Relaxed structures: W2MoO9

Biaxial strain was applied to W2MoO9 in the (001) plane. Positive strain is tensile. Indices refer to the conventional cell of the ordered crystal (Cmmm). On the hexagonal axes of the simpler crystal in which Mo and W aren't told apart, (001) is of the type {0001}. The atoms and the rest of the lattice relaxed, so that the only stress is the imposed one.

W2MoO9 (Cmmm), +1.2% biaxial strain in the (001) plane, relaxed in PBE (VASP):
{"group": "Cmmm", "cell": {"a": 7.549, "b": 13.046, "c": 3.824}, "sites": [["Mo", "2b", 0, 0.5, 0], ["O", "2c", 0, 0.5, 0.5], ["O", "4f", 0.25, 0.25, 0.5], ["O", "4i", 0, 0.216, 0], ["O", "8p", 0.1748, 0.3919, 0], ["W", "4e", 0.25, 0.25, 0]]}

W2MoO9 (Cmmm), +2.4% biaxial strain in the (001) plane, relaxed in PBE (VASP):
{"group": "Cmmm", "cell": {"a": 7.639, "b": 13.201, "c": 3.819}, "sites": [["Mo", "2b", 0, 0.5, 0], ["O", "2c", 0, 0.5, 0.5], ["O", "4f", 0.25, 0.25, 0.5], ["O", "4i", 0, 0.2176, 0], ["O", "8p", 0.1728, 0.3911, 0], ["W", "4e", 0.25, 0.25, 0]]}

W2MoO9 (Cmmm), +3.6% biaxial strain in the (001) plane, relaxed in PBE (VASP):
{"group": "Cmmm", "cell": {"a": 7.728, "b": 13.355, "c": 3.814}, "sites": [["Mo", "2b", 0, 0.5, 0], ["O", "2c", 0, 0.5, 0.5], ["O", "4f", 0.25, 0.25, 0.5], ["O", "4i", 0, 0.219, 0], ["O", "8p", 0.1709, 0.3904, 0], ["W", "4e", 0.25, 0.25, 0]]}

W2MoO9 (Cmmm), +3.6% biaxial strain in the (001) plane, other dimensions held, relaxed in PBE (VASP):
{"group": "Cmmm", "cell": {"a": 7.728, "b": 13.355, "c": 3.829}, "sites": [["Mo", "2b", 0, 0.5, 0], ["O", "2c", 0, 0.5, 0.5], ["O", "4f", 0.25, 0.25, 0.5], ["O", "4i", 0, 0.219, 0], ["O", "8p", 0.1709, 0.3903, 0], ["W", "4e", 0.25, 0.25, 0]]}
